Relaxed structures: PtOS

In PtOS, every Pt atom was replaced by Ti, Zr, Sn or Ir. Each began in the structure of PtOS, and the atoms and the lattice relaxed within its symmetry.

TiOS (P3m1), relaxed in rev-vdW-DF2 (VASP):
{"group": "P3m1", "cell": {"a": 3.17, "c": 5.248}, "sites": [["O", "1a", 0, 0, 0.6987], ["S", "1c", "2/3", "1/3", 0.2487], ["Ti", "1b", "1/3", "2/3", 0.5526]]}

SnOS (P3m1), relaxed in rev-vdW-DF2 (VASP):
{"group": "P3m1", "cell": {"a": 3.458, "c": 5.193}, "sites": [["O", "1a", 0, 0, 0.7191], ["S", "1c", "2/3", "1/3", 0.2427], ["Sn", "1b", "1/3", "2/3", 0.5382]]}

IrOS (P3m1), relaxed in rev-vdW-DF2 (VASP):
{"group": "P3m1", "cell": {"a": 3.329, "c": 4.499}, "sites": [["Ir", "1b", "1/3", "2/3", 0.5201], ["O", "1a", 0, 0, 0.7348], ["S", "1c", "2/3", "1/3", 0.2452]]}

SnOS (P3m1), held on the lattice of PtOS, relaxed in rev-vdW-DF2 (VASP):
{"group": "P3m1", "cell": {"a": 3.371, "c": 4.335}, "sites": [["O", "1a", 0, 0, 0.7542], ["S", "1c", "2/3", "1/3", 0.2003], ["Sn", "1b", "1/3", "2/3", 0.5456]]}
